Relaxed structures: Ca4Al6O13

In Ca4Al6O13, one O atom in 26 (4-fold site) was replaced by N or F. All runs used one cell of 46 atoms, in which the atoms and the lattice relaxed.

Ca4Al6O13 (I-43m), relaxed in PBE (VASP):
{"group": "I-43m", "cell": {"a": 8.874}, "sites": [["Al", "12d", 0, 0.25, 0.5], ["Ca", "8c", 0.1539, 0.1539, 0.1539], ["O", "2a", 0, 0, 0], ["O", "24g", 0.0903, 0.3605, 0.6395]]}

N substituting for O (4-fold site) in Ca4Al6O13 (I-43m), 1 in 26, spin-polarized, relaxed in PBE (VASP):
{"group": "P-43m", "cell": {"a": 8.903}, "sites": [["Al", "12h", 0, 0.2504, 0.5], ["Ca", "4e", 0.1585, 0.1585, 0.1585], ["Ca", "4e", 0.3453, 0.3453, 0.6547], ["N", "1a", 0, 0, 0], ["O", "1b", 0.5, 0.5, 0.5], ["O", "12i", 0.0893, 0.3603, 0.6397], ["O", "12i", 0.1407, 0.1407, 0.412]]}

F substituting for O (4-fold site) in Ca4Al6O13 (I-43m), 1 in 26, spin-polarized, relaxed in PBE (VASP):
{"group": "P-43m", "cell": {"a": 8.929}, "sites": [["Al", "12h", 0, 0.2509, 0.5], ["Ca", "4e", 0.1646, 0.1646, 0.1646], ["Ca", "4e", 0.3454, 0.3454, 0.6546], ["F", "1a", 0, 0, 0], ["O", "1b", 0.5, 0.5, 0.5], ["O", "12i", 0.0883, 0.3595, 0.6405], ["O", "12i", 0.1412, 0.1412, 0.4129]]}
